Relaxed structures: B4N3P

In B4N3P, every B atom was replaced by Al or Ga. Each began in the structure of B4N3P, and the atoms and the lattice relaxed within its symmetry.

B4N3P (Amm2), relaxed in vdW-DF2 (VASP) (doubtful: the result may have an error that comes from the set-up or the analysis):
{"group": "Amm2", "cell": {"a": 2.771, "b": 5.598, "c": 7.9}, "sites": [["B", "2b", 0.5, 0, 0.0224], ["B", "2b", 0.5, 0, 0.4962], ["B", "4d", 0, 0.2306, 0.2408], ["N", "2a", 0, 0, 0.3721], ["N", "4e", 0.5, 0.2436, 0.1261], ["P", "2a", 0, 0, 0.8755]]}

B4N3P (Amm2), relaxed in r2SCAN0 (VASP) (doubtful: the result may have an error that comes from the set-up or the analysis):
{"group": "Amm2", "cell": {"a": 2.714, "b": 5.494, "c": 7.752}, "sites": [["B", "2b", 0.5, 0, 0.0247], ["B", "2b", 0.5, 0, 0.4966], ["B", "4d", 0, 0.2292, 0.2398], ["N", "2a", 0, 0, 0.372], ["N", "4e", 0.5, 0.2453, 0.1259], ["P", "2a", 0, 0, 0.8754]]}

Al4N3P (Amm2), relaxed in vdW-DF2 (VASP) (doubtful: the result may have an error that comes from the set-up or the analysis):
{"group": "Amm2", "cell": {"a": 3.34, "b": 6.742, "c": 9.466}, "sites": [["Al", "2b", 0.5, 0, 0.0256], ["Al", "2b", 0.5, 0, 0.4984], ["Al", "4d", 0, 0.2266, 0.2389], ["N", "2a", 0, 0, 0.3728], ["N", "4e", 0.5, 0.2464, 0.1265], ["P", "2a", 0, 0, 0.8723]]}

Ga4N3P (Amm2), relaxed in r2SCAN (VASP) (doubtful: the result may have an error that comes from the set-up or the analysis):
{"group": "Amm2", "cell": {"a": 3.359, "b": 6.758, "c": 9.497}, "sites": [["Ga", "2b", 0.5, 0, 0.0226], ["Ga", "2b", 0.5, 0, 0.4988], ["Ga", "4d", 0, 0.2292, 0.2402], ["N", "2a", 0, 0, 0.3738], ["N", "4e", 0.5, 0.2497, 0.1257], ["P", "2a", 0, 0, 0.8731]]}

Ga4N3P (Amm2), relaxed in r2SCAN0 (VASP) (doubtful: the result may have an error that comes from the set-up or the analysis):
{"group": "Amm2", "cell": {"a": 3.345, "b": 6.715, "c": 9.423}, "sites": [["Ga", "2b", 0.5, 0, 0.0229], ["Ga", "2b", 0.5, 0, 0.4982], ["Ga", "4d", 0, 0.2301, 0.2399], ["N", "2a", 0, 0, 0.3733], ["N", "4e", 0.5, 0.2497, 0.6258], ["P", "2a", 0, 0, 0.8741]]}
